Relaxed structures: AsCl3

A uniaxial stress strained AsCl3 along [001]. Positive strain is tensile. The atoms and the rest of the lattice relaxed, so that the only stress is the imposed one.

AsCl3 (P212121), relaxed in r2SCAN+D3(BJ) (VASP):
{"group": "P2_12_12_1", "cell": {"a": 4.149, "b": 9.407, "c": 11.322}, "sites": [["As", "4a", 0.0039, 0.6972, 0.7878], ["Cl", "4a", 0.2292, 0.2975, 0.1211], ["Cl", "4a", 0.2341, 0.1347, 0.3824], ["Cl", "4a", 0.2463, 0.4844, 0.3671]]}

AsCl3 (P212121), relaxed in rev-vdW-DF2 (Quantum ESPRESSO):
{"group": "P2_12_12_1", "cell": {"a": 4.078, "b": 9.518, "c": 11.465}, "sites": [["As", "4a", 0.0048, 0.1973, 0.7125], ["Cl", "4a", 0.2252, 0.2982, 0.1204], ["Cl", "4a", 0.2308, 0.1342, 0.3825], ["Cl", "4a", 0.2448, 0.4848, 0.3677]]}

AsCl3 (P212121), -1% uniaxial strain along [001], relaxed in r2SCAN+D3(BJ) (VASP):
{"group": "P2_12_12_1", "cell": {"a": 4.166, "b": 9.418, "c": 11.208}, "sites": [["As", "4a", 0.0048, 0.6979, 0.7882], ["Cl", "4a", 0.2286, 0.2959, 0.1201], ["Cl", "4a", 0.2336, 0.1346, 0.384], ["Cl", "4a", 0.2464, 0.4842, 0.367]]}

AsCl3 (P212121), -1% uniaxial strain along [001], relaxed in rev-vdW-DF2 (Quantum ESPRESSO):
{"group": "P2_12_12_1", "cell": {"a": 4.091, "b": 9.533, "c": 11.351}, "sites": [["As", "4a", 0.0041, 0.1975, 0.712], ["Cl", "4a", 0.2251, 0.2974, 0.1195], ["Cl", "4a", 0.23, 0.1347, 0.3841], ["Cl", "4a", 0.245, 0.4852, 0.3677]]}

AsCl3 (P212121), -2% uniaxial strain along [001], relaxed in r2SCAN+D3(BJ) (VASP):
{"group": "P2_12_12_1", "cell": {"a": 4.184, "b": 9.432, "c": 11.095}, "sites": [["As", "4a", 0.0055, 0.6984, 0.7887], ["Cl", "4a", 0.2286, 0.2945, 0.1191], ["Cl", "4a", 0.2329, 0.1348, 0.3857], ["Cl", "4a", 0.2469, 0.4842, 0.3669]]}

AsCl3 (P212121), -2% uniaxial strain along [001], relaxed in rev-vdW-DF2 (Quantum ESPRESSO):
{"group": "P2_12_12_1", "cell": {"a": 4.104, "b": 9.551, "c": 11.236}, "sites": [["As", "4a", 0.0036, 0.1977, 0.7114], ["Cl", "4a", 0.2252, 0.2964, 0.1186], ["Cl", "4a", 0.2293, 0.1352, 0.3858], ["Cl", "4a", 0.2453, 0.4854, 0.3676]]}

AsCl3 (P212121), -3% uniaxial strain along [001], relaxed in r2SCAN+D3(BJ) (VASP):
{"group": "P2_12_12_1", "cell": {"a": 4.211, "b": 9.438, "c": 10.982}, "sites": [["As", "4a", 0.0066, 0.6994, 0.7891], ["Cl", "4a", 0.2282, 0.2928, 0.1182], ["Cl", "4a", 0.2323, 0.1345, 0.3874], ["Cl", "4a", 0.2477, 0.4839, 0.3667]]}

AsCl3 (P212121), -3% uniaxial strain along [001], relaxed in rev-vdW-DF2 (Quantum ESPRESSO):
{"group": "P2_12_12_1", "cell": {"a": 4.125, "b": 9.566, "c": 11.122}, "sites": [["As", "4a", 0.0023, 0.1985, 0.7107], ["Cl", "4a", 0.2249, 0.2947, 0.1177], ["Cl", "4a", 0.2282, 0.1351, 0.3876], ["Cl", "4a", 0.2456, 0.4852, 0.3675]]}

AsCl3 (P212121), -3% uniaxial strain along [001], other dimensions held, relaxed in r2SCAN+D3(BJ) (VASP):
{"group": "P2_12_12_1", "cell": {"a": 4.151, "b": 9.404, "c": 10.982}, "sites": [["As", "4a", 0.0027, 0.6981, 0.7893], ["Cl", "4a", 0.2292, 0.2944, 0.1181], ["Cl", "4a", 0.2325, 0.1348, 0.3873], ["Cl", "4a", 0.2465, 0.4854, 0.367]]}

AsCl3 (P212121), -3% uniaxial strain along [001], other dimensions held, relaxed in rev-vdW-DF2 (Quantum ESPRESSO):
{"group": "P2_12_12_1", "cell": {"a": 4.077, "b": 9.519, "c": 11.122}, "sites": [["As", "4a", 0.0061, 0.1974, 0.7106], ["Cl", "4a", 0.2255, 0.2961, 0.1177], ["Cl", "4a", 0.2285, 0.1351, 0.3875], ["Cl", "4a", 0.2445, 0.4867, 0.3677]]}
